Relaxed structures: KO3Cl

In KO3Cl, every K atom was replaced by Rb or Cs. Each began in the structure of KO3Cl, and the atoms and the lattice relaxed within its symmetry.

KO3Cl (P21/m), relaxed in HSE06 (VASP):
{"group": "P2_1/m", "cell": {"a": 4.665, "b": 5.663, "c": 7.158, "beta": 108.24}, "sites": [["Cl", "2e", 0.3706, 0.75, 0.8202], ["K", "2e", 0.1534, 0.75, 0.2942], ["O", "2e", 0.1033, 0.75, 0.8872], ["O", "4f", 0.3457, 0.5414, 0.6933]]}

KO3Cl (P21/m), relaxed in vdW-DF-C09 (SIESTA) (doubtful: it relaxed to a cell whose proportions differ from the given one's by over 8%):
{"group": "P2_1/m", "cell": {"a": 4.616, "b": 5.433, "c": 6.59, "beta": 107.53}, "sites": [["Cl", "2e", 0.4523, 0.25, 0.8318], ["K", "2e", 0.1546, 0.25, 0.288], ["O", "2e", 0.2017, 0.75, 0.1251], ["O", "4f", 0.3321, 0.0235, 0.6937]]}

RbO3Cl (P21/m), relaxed in HSE06 (VASP):
{"group": "P2_1/m", "cell": {"a": 4.915, "b": 5.83, "c": 7.455, "beta": 108.96}, "sites": [["Cl", "2e", 0.3712, 0.75, 0.8193], ["O", "2e", 0.1144, 0.75, 0.8794], ["O", "4f", 0.3502, 0.5472, 0.6979], ["Rb", "2e", 0.1483, 0.75, 0.2895]]}

RbO3Cl (P21/m), relaxed in PBEsol (VASP):
{"group": "P2_1/m", "cell": {"a": 4.874, "b": 5.751, "c": 7.266, "beta": 108.8}, "sites": [["Cl", "2e", 0.4511, 0.25, 0.8253], ["O", "2e", 0.2251, 0.75, 0.1205], ["O", "4f", 0.3448, 0.0408, 0.6995], ["Rb", "2e", 0.1449, 0.25, 0.2898]]}

RbO3Cl (P21/m), relaxed in r2SCAN (VASP):
{"group": "P2_1/m", "cell": {"a": 4.876, "b": 5.754, "c": 7.079, "beta": 107.34}, "sites": [["Cl", "2e", 0.447, 0.25, 0.8312], ["O", "2e", 0.2344, 0.75, 0.1232], ["O", "4f", 0.3397, 0.0421, 0.7058], ["Rb", "2e", 0.1511, 0.25, 0.2878]]}

RbO3Cl (P21/m), relaxed in vdW-DF-C09 (SIESTA) (doubtful: it relaxed to a cell whose proportions differ from the given one's by over 8%):
{"group": "P2_1/m", "cell": {"a": 4.849, "b": 5.591, "c": 6.697, "beta": 106.97}, "sites": [["Cl", "2e", 0.4554, 0.25, 0.8394], ["O", "2e", 0.2189, 0.75, 0.1328], ["O", "4f", 0.3326, 0.0294, 0.7074], ["Rb", "2e", 0.1606, 0.25, 0.2871]]}

CsO3Cl (P21/m), relaxed in HSE06 (VASP):
{"group": "P2_1/m", "cell": {"a": 5.227, "b": 6.075, "c": 7.814, "beta": 109.43}, "sites": [["Cl", "2e", 0.4475, 0.25, 0.8202], ["Cs", "2e", 0.1419, 0.25, 0.2853], ["O", "2e", 0.2548, 0.75, 0.1273], ["O", "4f", 0.349, 0.0553, 0.7051]]}

CsO3Cl (P21/m), relaxed in vdW-DF-C09 (SIESTA) (doubtful: it relaxed to a cell whose proportions differ from the given one's by over 8%):
{"group": "P2_1/m", "cell": {"a": 5.057, "b": 5.915, "c": 6.668, "beta": 106.1}, "sites": [["Cl", "2e", 0.4717, 0.25, 0.8565], ["Cs", "2e", 0.1678, 0.25, 0.2885], ["O", "2e", 0.2286, 0.75, 0.154], ["O", "4f", 0.3342, 0.0405, 0.735]]}

RbO3Cl (P21/m), held on the lattice of KO3Cl, relaxed in HSE06 (VASP):
{"group": "P2_1/m", "cell": {"a": 4.665, "b": 5.662, "c": 7.159, "beta": 108.26}, "sites": [["Cl", "2e", 0.3856, 0.75, 0.8274], ["O", "2e", 0.1069, 0.75, 0.8814], ["O", "4f", 0.3719, 0.5422, 0.7023], ["Rb", "2e", 0.1315, 0.75, 0.2921]]}

RbO3Cl (P21/m), held on the lattice of KO3Cl, relaxed in r2SCAN (VASP):
{"group": "P2_1/m", "cell": {"a": 4.636, "b": 5.56, "c": 6.873, "beta": 107.83}, "sites": [["Cl", "2e", 0.4412, 0.25, 0.8378], ["O", "2e", 0.2248, 0.75, 0.1223], ["O", "4f", 0.3227, 0.0362, 0.709], ["Rb", "2e", 0.1704, 0.25, 0.2919]]}

RbO3Cl (P21/m), held on the lattice of KO3Cl, relaxed in vdW-DF-C09 (SIESTA) (doubtful: it relaxed to a cell whose proportions differ from the given one's by over 8%):
{"group": "P2_1/m", "cell": {"a": 4.616, "b": 5.433, "c": 6.583, "beta": 107.54}, "sites": [["Cl", "2e", 0.4494, 0.25, 0.8464], ["O", "2e", 0.2103, 0.75, 0.1293], ["O", "4f", 0.3167, 0.0249, 0.7116], ["Rb", "2e", 0.1784, 0.25, 0.2932]]}
